Relaxed structures: NbCl4

Hydrostatic pressure was applied to NbCl4. The atoms and the lattice relaxed at each pressure.

NbCl4 (C2/m), relaxed in PBE+D3(BJ) (VASP):
{"group": "C2/m", "cell": {"a": 11.745, "b": 6.796, "c": 8.191, "beta": 131.73}, "sites": [["Cl", "4i", 0.1896, 0.5, 0.1573], ["Cl", "4i", 0.2163, 0, 0.1789], ["Cl", "8j", 0.0311, 0.245, 0.3087], ["Nb", "4g", 0, 0.2202, 0]]}

NbCl4 (C2/m), at 0.5 GPa, relaxed in PBE+D3(BJ) (VASP):
{"group": "C2/m", "cell": {"a": 11.579, "b": 6.776, "c": 8.108, "beta": 131.9}, "sites": [["Cl", "4i", 0.1927, 0.5, 0.1595], ["Cl", "4i", 0.2197, 0, 0.1811], ["Cl", "8j", 0.0322, 0.245, 0.3123], ["Nb", "4g", 0, 0.2203, 0]]}

NbCl4 (C2/m), at 1 GPa, relaxed in PBE+D3(BJ) (VASP) (doubtful):
{"group": "C2/m", "cell": {"a": 11.453, "b": 6.756, "c": 8.048, "beta": 132.04}, "sites": [["Cl", "4i", 0.1953, 0.5, 0.1612], ["Cl", "4i", 0.2224, 0, 0.1826], ["Cl", "8j", 0.0333, 0.2451, 0.3151], ["Nb", "4g", 0, 0.2204, 0]]}

NbCl4 (C2/m), at 2 GPa, relaxed in PBE+D3(BJ) (VASP):
{"group": "C2/m", "cell": {"a": 11.26, "b": 6.719, "c": 7.957, "beta": 132.25}, "sites": [["Cl", "4i", 0.1994, 0.5, 0.1639], ["Cl", "4i", 0.2265, 0, 0.185], ["Cl", "8j", 0.0351, 0.2452, 0.3194], ["Nb", "4g", 0, 0.2206, 0]]}
